Relaxed structures: AgCuAl2

One point defect at a time was put into AgCuAl2: Ag vacancy; Al vacancy. The perfect cell has 32 atoms. Its lattice was held, and the atoms relaxed.

AgCuAl2 (Pmmm), relaxed in PBEsol:
{"group": "Pmmm", "cell": {"a": 2.786, "b": 3.011, "c": 6.962}, "sites": [["Ag", "1h", 0.5, 0.5, 0.5], ["Al", "2q", 0, 0, 0.2238], ["Cu", "1f", 0.5, 0.5, 0]]}

A neutral Ag vacancy in AgCuAl2 (Pmmm), 32-atom cell, relaxed in PBEsol:
{"group": "Fmmm", "cell": {"a": 11.143, "b": 12.043, "c": 13.923}, "sites": [["Ag", "4a", 0, 0, 0], ["Ag", "8e", 0.25, 0.25, 0], ["Ag", "8g", 0.2466, 0, 0.5], ["Ag", "8h", 0, 0.2456, 0], ["Al", "32p", 0.1238, 0.1243, 0.3676], ["Al", "32p", 0.1239, 0.1226, 0.1413], ["Cu", "8c", 0, 0.25, 0.25], ["Cu", "8d", 0.25, 0, 0.25], ["Cu", "8f", 0.25, 0.25, 0.25], ["Cu", "8i", 0, 0, 0.2604]]}

A neutral Al vacancy in AgCuAl2 (Pmmm), 32-atom cell, relaxed in PBEsol:
{"group": "Fmm2", "cell": {"a": 11.143, "b": 12.043, "c": 13.923}, "sites": [["Ag", "16e", 0.1247, 0.128, 0.2569], ["Ag", "16e", 0.1248, 0.1258, 0.7386], ["Al", "4a", 0, 0, 0.12], ["Al", "4a", 0, 0, 0.3929], ["Al", "4a", 0, 0, 0.8715], ["Al", "8b", 0.25, 0.25, 0.1059], ["Al", "8b", 0.25, 0.25, 0.3948], ["Al", "8c", 0, 0.2462, 0.1074], ["Al", "8c", 0, 0.2499, 0.394], ["Al", "8d", 0.2478, 0, 0.1157], ["Al", "8d", 0.2496, 0, 0.3856], ["Cu", "16e", 0.1207, 0.114, 0.9968], ["Cu", "16e", 0.1224, 0.1156, 0.5068]]}
